V4InC2Sb (P-6m2)

The starting structure is a calculated one from the Open Quantum Materials Database.

Method
Our DFT code relaxed the cell in r2SCAN, with our DFT code's soft PAW datasets, plane waves to 500 eV, Gaussian smearing of 0.1 eV. That geometry also served for the hybrid HSE06 (our DFT code). A copy was also relaxed with PBEsol (our DFT code) and the machine-learned potential PET-OMAD-S.

Computing times, on virtual CPUs of a shared AMD EPYC server
Method | k-points | One run
r2SCAN (our DFT code) | 14×14×3 | 52 s on 1 CPU
r2SCAN (VASP) | 14×14×3 | not given
PBEsol (our DFT code) | 14×14×3 | 35 s on 1 CPU
r2SCAN+SOC (our DFT code) | 14×14×3 | 1.7 min on 1 CPU
HSE06 (our DFT code) | 13×13×3 | 34 s on 8 CPUs
HISS (our DFT code) | 13×13×3 | 38 s on 8 CPUs
PET-OMAD-S | n/a | under 1 s on 1 CPU
PBEsol+DMFT (w2dynamics) | 12×12×4 | not given
One run is the wall time to compute the 8-atom cell from scratch, at fixed geometry with those k-points, plus any analysis of its bands, orbitals and charges, which differs between methods. DMFT's k-points and times are for primitive cells, which can have fewer atoms, and one run covers its bands and all the iterations of its loop.

The formation energy's elemental references include diamond-cubic C. HSE06 tends to make a metal's bands too wide and its moments too large, so a GGA is often nearer to measurement. The density of states is a broadened average over interpolated bands, and can be 20% or more from the value at the Fermi level itself.

Structure
{"space_group": "P-6m2 (No. 187)", "abc_angstrom": [3.119, 3.119, 12.797], "angles": [90, 90, 120], "sites": [["C", "2h", 0.3333, 0.6667, 0.2557], ["V", "2i", 0.6667, 0.3333, 0.3323], ["V", "2g", 0, 0, 0.18], ["In", "1e", 0.6667, 0.3333, 0], ["Sb", "1b", 0, 0, 0.5]]}

Properties
Property | r2SCAN | HSE06 | PBEsol | PET-OMAD-S
Formation energy (eV/atom) | −0.404 | n/a | −0.394 | −0.398
Volume per atom (Å³) | 13.47 | n/a | 13.12 | 13.09
Bulk modulus (GPa) | n/a | n/a | 146 | 151
Density of states at E_F (states/eV per atom) | 0.69 | 0.44 | 0.77 | n/a
Shear modulus (GPa) | n/a | n/a | 77 | 74
Debye temperature from elasticity (K) | n/a | n/a | 456 | 446
Highest phonon at Γ (cm⁻¹) | n/a | n/a | 689 | 678

It has no band gap in r2SCAN, and the states at the Fermi level are mainly V d. It has none in HSE06 or HISS either. Dynamical mean-field theory (PBEsol+DMFT in w2dynamics; U = 4.9 eV and J = 0.64 eV on V d; a static U of 2 eV on Sb p) describes the paramagnet at 600 K. Such results depend on U and J, and some true Mott insulators stay metals. The paramagnet is a Fermi liquid. It has a mass enhancement of 1.3 and no large unscreened d moment.

Stability
At 0 K, PBEsol finds no imaginary vibration at the zone centre.